Relaxed structures: TaCo2Al

In TaCo2Al, one Al atom in 8 was replaced by Si, Cd or Sn. All runs used one cell of 32 atoms, in which the atoms and the lattice relaxed.

Si substituting for Al in TaCo2Al (Fm-3m), 1 in 8, spin-polarized, relaxed in PBEsol (our DFT code):
{"group": "Fm-3m", "cell": {"a": 11.759}, "sites": [["Al", "4a", 0, 0, 0], ["Al", "24d", 0, 0.25, 0.25], ["Co", "32f", 0.1232, 0.1232, 0.3768], ["Co", "32f", 0.1251, 0.1251, 0.1251], ["Si", "4b", 0, 0, 0.5], ["Ta", "8c", 0.25, 0.25, 0.25], ["Ta", "24e", 0, 0, 0.2499]]}

Si substituting for Al in TaCo2Al (Fm-3m), 1 in 8, spin-polarized, relaxed in r2SCAN (VASP):
{"group": "Fm-3m", "cell": {"a": 11.825}, "sites": [["Al", "4a", 0, 0, 0], ["Al", "24d", 0, 0.25, 0.25], ["Co", "32f", 0.1234, 0.1234, 0.3766], ["Co", "32f", 0.1251, 0.1251, 0.1251], ["Si", "4b", 0, 0, 0.5], ["Ta", "8c", 0.25, 0.25, 0.25], ["Ta", "24e", 0, 0, 0.25]]}

Si substituting for Al in TaCo2Al (Fm-3m), 1 in 8, spin-polarized, relaxed in HSE06 (our DFT code):
{"group": "Fm-3m", "cell": {"a": 11.857}, "sites": [["Al", "4a", 0, 0, 0], ["Al", "24d", 0, 0.25, 0.25], ["Co", "32f", 0.1235, 0.1235, 0.3765], ["Co", "32f", 0.125, 0.125, 0.125], ["Si", "4b", 0, 0, 0.5], ["Ta", "8c", 0.25, 0.25, 0.25], ["Ta", "24e", 0, 0, 0.2501]]}

Cd substituting for Al in TaCo2Al (Fm-3m), 1 in 8, spin-polarized, relaxed in PBEsol (our DFT code):
{"group": "Fm-3m", "cell": {"a": 11.812}, "sites": [["Al", "4a", 0, 0, 0], ["Al", "24d", 0, 0.25, 0.25], ["Cd", "4b", 0, 0, 0.5], ["Co", "32f", 0.1242, 0.1242, 0.1242], ["Co", "32f", 0.1286, 0.1286, 0.3714], ["Ta", "8c", 0.25, 0.25, 0.25], ["Ta", "24e", 0, 0, 0.2501]]}

Cd substituting for Al in TaCo2Al (Fm-3m), 1 in 8, spin-polarized, relaxed in r2SCAN (VASP):
{"group": "Fm-3m", "cell": {"a": 11.881}, "sites": [["Al", "4a", 0, 0, 0], ["Al", "24d", 0, 0.25, 0.25], ["Cd", "4b", 0, 0, 0.5], ["Co", "32f", 0.1244, 0.1244, 0.1244], ["Co", "32f", 0.1286, 0.1286, 0.3714], ["Ta", "8c", 0.25, 0.25, 0.25], ["Ta", "24e", 0, 0, 0.2498]]}

Cd substituting for Al in TaCo2Al (Fm-3m), 1 in 8, spin-polarized, relaxed in HSE06 (our DFT code):
{"group": "Fm-3m", "cell": {"a": 11.935}, "sites": [["Al", "4a", 0, 0, 0], ["Al", "24d", 0, 0.25, 0.25], ["Cd", "4b", 0, 0, 0.5], ["Co", "32f", 0.1245, 0.1245, 0.1245], ["Co", "32f", 0.1283, 0.1283, 0.3717], ["Ta", "8c", 0.25, 0.25, 0.25], ["Ta", "24e", 0, 0, 0.2496]]}

Sn substituting for Al in TaCo2Al (Fm-3m), 1 in 8, spin-polarized, relaxed in PBEsol (our DFT code):
{"group": "Fm-3m", "cell": {"a": 11.833}, "sites": [["Al", "4a", 0, 0, 0], ["Al", "24d", 0, 0.25, 0.25], ["Co", "32f", 0.1246, 0.1246, 0.1246], ["Co", "32f", 0.1276, 0.1276, 0.3724], ["Sn", "4b", 0, 0, 0.5], ["Ta", "8c", 0.25, 0.25, 0.25], ["Ta", "24e", 0, 0, 0.2479]]}

Sn substituting for Al in TaCo2Al (Fm-3m), 1 in 8, spin-polarized, relaxed in r2SCAN (VASP):
{"group": "Fm-3m", "cell": {"a": 11.903}, "sites": [["Al", "4a", 0, 0, 0], ["Al", "24d", 0, 0.25, 0.25], ["Co", "32f", 0.1247, 0.1247, 0.1247], ["Co", "32f", 0.1274, 0.1274, 0.3726], ["Sn", "4b", 0, 0, 0.5], ["Ta", "8c", 0.25, 0.25, 0.25], ["Ta", "24e", 0, 0, 0.2477]]}

Sn substituting for Al in TaCo2Al (Fm-3m), 1 in 8, spin-polarized, relaxed in HSE06 (our DFT code):
{"group": "Fm-3m", "cell": {"a": 11.937}, "sites": [["Al", "4a", 0, 0, 0], ["Al", "24d", 0, 0.25, 0.25], ["Co", "32f", 0.1247, 0.1247, 0.1247], ["Co", "32f", 0.1272, 0.1272, 0.3728], ["Sn", "4b", 0, 0, 0.5], ["Ta", "8c", 0.25, 0.25, 0.25], ["Ta", "24e", 0, 0, 0.2478]]}
